Relaxed structures: In4AlP2As3

One point defect at a time was put into In4AlP2As3: P vacancy (next to 4 In); In-on-As antisite (site 3 of 3); As-on-In antisite (site 3 of 4). The perfect cell has 30 atoms. Its lattice was held, and the atoms relaxed.

In4AlP2As3 (Imm2), relaxed in r2SCAN:
{"group": "Imm2", "cell": {"a": 4.192, "b": 4.203, "c": 29.695}, "sites": [["Al", "2b", 0, 0.5, 0.4525], ["As", "2a", 0, 0, 0.4079], ["As", "2a", 0, 0, 0.597], ["As", "2a", 0, 0, 0.8018], ["In", "2b", 0, 0.5, 0.0442], ["In", "2b", 0, 0.5, 0.2489], ["In", "2b", 0, 0.5, 0.6497], ["In", "2b", 0, 0.5, 0.8545], ["P", "2a", 0, 0, 0.1994], ["P", "2a", 0, 0, 0.9941]]}

In4AlP2As3 (Imm2), relaxed in PBEsol:
{"group": "Imm2", "cell": {"a": 4.181, "b": 4.191, "c": 29.534}, "sites": [["Al", "2b", 0, 0.5, 0.4527], ["As", "2a", 0, 0, 0.4079], ["As", "2a", 0, 0, 0.597], ["As", "2a", 0, 0, 0.8017], ["In", "2b", 0, 0.5, 0.0441], ["In", "2b", 0, 0.5, 0.2487], ["In", "2b", 0, 0.5, 0.6498], ["In", "2b", 0, 0.5, 0.8545], ["P", "2a", 0, 0, 0.1993], ["P", "2a", 0, 0, 0.9942]]}

In4AlP2As3 (Imm2), relaxed in r2SCAN+D3(BJ):
{"group": "Imm2", "cell": {"a": 4.172, "b": 4.184, "c": 29.553}, "sites": [["Al", "2b", 0, 0.5, 0.4525], ["As", "2a", 0, 0, 0.408], ["As", "2a", 0, 0, 0.597], ["As", "2a", 0, 0, 0.8018], ["In", "2b", 0, 0.5, 0.0441], ["In", "2b", 0, 0.5, 0.2489], ["In", "2b", 0, 0.5, 0.6497], ["In", "2b", 0, 0.5, 0.8546], ["P", "2a", 0, 0, 0.1994], ["P", "2a", 0, 0, 0.994]]}

A neutral P vacancy (next to 4 In) in In4AlP2As3 (Imm2), 30-atom cell, relaxed in r2SCAN:
29
Lattice="4.1916 4.2027 0 8.3831 -4.2027 0 -2.0958 -2.1013 -14.8477" pbc="T T T"
In 6.284 -4.19 -13.502
In 2.099 -0.013 -13.502
In 6.287 0 -13.42
As 4.24 -4.309 -11.855
As 0 0 -11.903
As 4.143 0.106 -11.855
In 4.192 -2.101 -10.447
In 8.552 -2.211 -10.161
In -0.169 -1.991 -10.161
P 2.096 -2.1 -8.933
P 6.287 -2.102 -8.933
In 6.394 -4.355 -7.688
In 1.989 0.152 -7.688
In 6.287 0 -7.424
As 8.485 -0.051 -5.999
As 4.09 0.051 -5.999
As 0 0 -5.948
In 4.192 -2.101 -4.44
In 8.371 -2.097 -4.351
In 4.204 2.097 -4.351
As 6.262 -2.089 -2.775
As 6.312 2.089 -2.775
As 2.096 2.101 -2.744
Al 2.106 -0.01 -1.408
Al 6.287 0 -1.409
Al 10.469 0.01 -1.408
P 0 0 -0.165
P 4.206 -0.021 -0.136
P 8.369 0.021 -0.136

A neutral P vacancy (next to 4 In) in In4AlP2As3 (Imm2), 30-atom cell, relaxed in PBEsol:
29
Lattice="4.1807 4.1914 0 8.3614 -4.1914 0 -2.0904 -2.0957 -14.7668" pbc="T T T"
In 6.277 -4.175 -13.42
In 2.084 -0.017 -13.42
In 6.271 0 -13.344
As 4.231 -4.3 -11.787
As 0 0 -11.806
As 4.13 0.109 -11.787
In 4.181 -2.096 -10.39
In 8.553 -2.187 -10.083
In -0.192 -2.004 -10.083
P 2.086 -2.092 -8.884
P 6.275 -2.099 -8.884
In 6.361 -4.37 -7.675
In 2 0.178 -7.675
In 6.271 0 -7.38
As 8.469 -0.053 -5.97
As 0 0 -5.951
As 4.073 0.053 -5.97
In 4.181 -2.096 -4.421
In 8.345 -2.102 -4.338
In 4.197 2.102 -4.338
As 6.246 -2.084 -2.764
As 6.296 2.084 -2.764
As 2.09 2.096 -2.738
Al 2.1 -0.01 -1.396
Al 6.271 0 -1.396
Al 10.442 0.01 -1.396
P 0 0 -0.153
P 4.194 -0.022 -0.128
P 8.348 0.022 -0.128

A neutral P vacancy (next to 4 In) in In4AlP2As3 (Imm2), 30-atom cell, relaxed in r2SCAN+D3(BJ):
29
Lattice="4.1725 4.1837 0 8.3449 -4.1837 0 -2.0862 -2.0919 -14.7763" pbc="T T T"
In 6.255 -4.171 -13.433
In 2.09 -0.013 -13.433
In 6.259 0 -13.345
As 4.224 -4.3 -11.787
As 0 0 -11.839
As 4.121 0.116 -11.787
In 4.172 -2.092 -10.398
In 8.53 -2.21 -10.091
In -0.185 -1.974 -10.091
P 2.086 -2.085 -8.888
P 6.259 -2.099 -8.888
In 6.374 -4.363 -7.673
In 1.971 0.179 -7.673
In 6.259 0 -7.387
As 8.457 -0.055 -5.981
As 4.06 0.055 -5.981
As 0 0 -5.926
In 4.172 -2.092 -4.431
In 8.331 -2.088 -4.333
In 4.186 2.088 -4.333
As 6.23 -2.078 -2.764
As 6.287 2.078 -2.764
As 2.086 2.092 -2.732
Al 2.098 -0.011 -1.401
Al 6.259 0 -1.401
Al 10.419 0.011 -1.401
P 0 0 -0.165
P 4.188 -0.023 -0.132
P 8.329 0.023 -0.132

A neutral In-on-As antisite (site 3 of 3) in In4AlP2As3 (Imm2), 30-atom cell, relaxed in r2SCAN:
30
Lattice="4.1916 4.2027 0 8.3831 -4.2027 0 -2.0958 -2.1013 -14.8477" pbc="T T T"
In 6.325 -4.156 -13.518
In 2.058 -0.046 -13.518
In 6.287 0 -13.435
As 4.23 -4.208 -11.95
As 4.154 0.006 -11.95
As 0 0 -11.935
In -0.027 -2.101 -10.401
In 4.192 -2.101 -10.418
In 8.41 -2.102 -10.401
P 2.087 -2.113 -8.974
P 6.296 -2.09 -8.974
P 2.096 2.101 -8.923
In 6.255 -4.176 -7.517
In 2.128 -0.027 -7.517
In 6.287 0 -7.513
As 0 0 -6.015
As 4.208 -0.068 -5.932
As 8.367 0.068 -5.932
In 8.46 -2.098 -4.5
In 4.115 2.098 -4.5
In 4.192 -2.101 -4.262
As 6.392 -2.052 -2.764
As 6.182 2.052 -2.764
In 2.096 2.101 -2.545
Al 6.287 0 -1.398
Al 2.077 -0.165 -1.285
Al 10.498 0.165 -1.285
P 4.214 -0.066 -0.129
P 0 0 -0.058
P 8.36 0.066 -0.129

A neutral In-on-As antisite (site 3 of 3) in In4AlP2As3 (Imm2), 30-atom cell, relaxed in PBEsol:
30
Lattice="4.1807 4.1914 0 8.3614 -4.1914 0 -2.0904 -2.0957 -14.7668" pbc="T T T"
In 6.31 -4.144 -13.45
In 2.051 -0.048 -13.45
In 6.271 0 -13.358
As 4.222 -4.199 -11.887
As 0 0 -11.873
As 4.139 0.008 -11.887
In 4.181 -2.096 -10.362
In -0.03 -2.093 -10.341
In 8.392 -2.098 -10.341
P 2.082 -2.106 -8.928
P 6.28 -2.086 -8.928
P 2.09 2.096 -8.869
In 6.239 -4.163 -7.474
In 2.122 -0.029 -7.474
In 6.271 0 -7.48
As 0 0 -5.974
As 4.2 -0.068 -5.899
As 8.342 0.068 -5.899
In 8.443 -2.089 -4.465
In 4.099 2.089 -4.465
In 4.181 -2.096 -4.238
As 6.377 -2.049 -2.762
As 6.165 2.049 -2.762
In 2.09 2.096 -2.526
Al 6.271 0 -1.394
Al 2.078 -0.174 -1.275
Al 10.464 0.174 -1.275
P 4.206 -0.066 -0.127
P 0 0 -0.063
P 8.337 0.066 -0.127

A neutral In-on-As antisite (site 3 of 3) in In4AlP2As3 (Imm2), 30-atom cell, relaxed in r2SCAN+D3(BJ):
30
Lattice="4.1725 4.1837 0 8.3449 -4.1837 0 -2.0862 -2.0919 -14.7763" pbc="T T T"
In 6.299 -4.132 -13.457
In 2.046 -0.052 -13.457
In 6.259 0 -13.37
As 4.213 -4.189 -11.895
As 0 0 -11.877
As 4.132 0.006 -11.895
In -0.029 -2.092 -10.351
In 4.172 -2.092 -10.369
In 8.374 -2.092 -10.351
P 2.078 -2.107 -8.932
P 6.267 -2.077 -8.932
P 2.086 2.092 -8.877
In 6.222 -4.153 -7.482
In 2.122 -0.031 -7.482
In 6.259 0 -7.472
As 0 0 -5.994
As 4.188 -0.07 -5.898
As 8.33 0.07 -5.898
In 8.435 -2.094 -4.48
In 4.082 2.094 -4.48
In 4.172 -2.092 -4.232
As 6.373 -2.044 -2.755
As 6.145 2.044 -2.755
In 2.086 2.092 -2.522
Al 6.259 0 -1.396
Al 2.062 -0.17 -1.276
Al 10.456 0.17 -1.276
P 4.194 -0.069 -0.135
P 0 0 -0.052
P 8.323 0.069 -0.135

A neutral As-on-In antisite (site 3 of 4) in In4AlP2As3 (Imm2), 30-atom cell, relaxed in r2SCAN:
30
Lattice="4.1916 4.2027 0 8.3831 -4.2027 0 -2.0958 -2.1013 -14.8477" pbc="T T T"
In 6.292 -4.202 -13.534
In 2.096 0 -13.538
In 6.282 -0.001 -13.534
As 4.192 -4.203 -11.974
As 0.005 0.003 -11.963
As 4.187 -0.003 -11.963
In 0 -2.101 -10.4
In 4.19 -2.108 -10.401
In 8.385 -2.094 -10.401
P 2.094 -2.12 -8.926
P 6.287 -2.101 -8.929
P 10.481 -2.082 -8.926
In 6.307 -4.196 -7.462
As 2.096 0 -7.477
In 6.268 -0.006 -7.462
As 0.043 0.002 -5.89
As 4.149 -0.002 -5.89
As 8.383 0 -5.896
In 4.183 -2.112 -4.317
In 8.392 -2.09 -4.317
In 4.192 2.101 -4.311
As 6.287 -2.101 -2.738
As 10.479 -2.098 -2.727
As 6.287 2.098 -2.727
Al 2.096 0 -1.406
Al 6.286 -0.005 -1.405
Al 10.48 0.005 -1.405
P 0.002 0.002 -0.176
P 4.189 -0.002 -0.176
P 8.383 0 -0.175

A neutral As-on-In antisite (site 3 of 4) in In4AlP2As3 (Imm2), 30-atom cell, relaxed in PBEsol:
30
Lattice="4.1807 4.1914 0 8.3614 -4.1914 0 -2.0904 -2.0957 -14.7668" pbc="T T T"
In 6.275 -4.191 -13.46
In 2.09 0 -13.465
In 6.267 -0.001 -13.46
As 4.181 -4.191 -11.905
As 0.004 0.002 -11.895
As 4.177 -0.002 -11.895
In 0 -2.096 -10.338
In 4.179 -2.101 -10.34
In 8.363 -2.09 -10.34
P 2.089 -2.105 -8.872
P 6.271 -2.096 -8.88
P 10.453 -2.087 -8.872
In 6.291 -4.186 -7.424
As 2.09 0 -7.444
In 6.251 -0.005 -7.424
As 0.048 0.002 -5.867
As 4.133 -0.002 -5.867
As 8.361 0 -5.867
In 4.172 -2.105 -4.296
In 8.37 -2.086 -4.296
In 4.181 2.096 -4.292
As 6.271 -2.096 -2.727
As 10.453 -2.092 -2.714
As 6.27 2.092 -2.714
Al 2.09 0 -1.394
Al 6.27 -0.005 -1.394
Al 10.453 0.005 -1.394
P 0.002 0.002 -0.171
P 4.179 -0.002 -0.171
P 8.361 0 -0.171

A neutral As-on-In antisite (site 3 of 4) in In4AlP2As3 (Imm2), 30-atom cell, relaxed in r2SCAN+D3(BJ):
30
Lattice="4.1725 4.1837 0 8.3449 -4.1837 0 -2.0862 -2.0919 -14.7763" pbc="T T T"
In 6.264 -4.183 -13.47
In 2.086 0 -13.475
In 6.253 -0.001 -13.47
As 4.172 -4.184 -11.918
As 0.005 0.003 -11.905
As 4.167 -0.003 -11.905
In 4.171 -2.1 -10.35
In 8.347 -2.084 -10.35
In 0 -2.092 -10.349
P 2.084 -2.112 -8.883
P 6.259 -2.092 -8.885
P 10.433 -2.072 -8.883
In 6.28 -4.177 -7.424
As 2.086 0 -7.444
In 6.237 -0.006 -7.424
As 0.045 0.002 -5.861
As 4.127 -0.002 -5.861
As 8.345 0 -5.867
In 4.164 -2.103 -4.295
In 8.354 -2.081 -4.295
In 4.172 2.092 -4.29
As 6.259 -2.092 -2.724
As 10.432 -2.088 -2.712
As 6.258 2.088 -2.712
Al 2.086 0 -1.399
Al 6.258 -0.005 -1.398
Al 10.432 0.005 -1.398
P 0.002 0.002 -0.177
P 4.17 -0.002 -0.177
P 8.345 0 -0.176
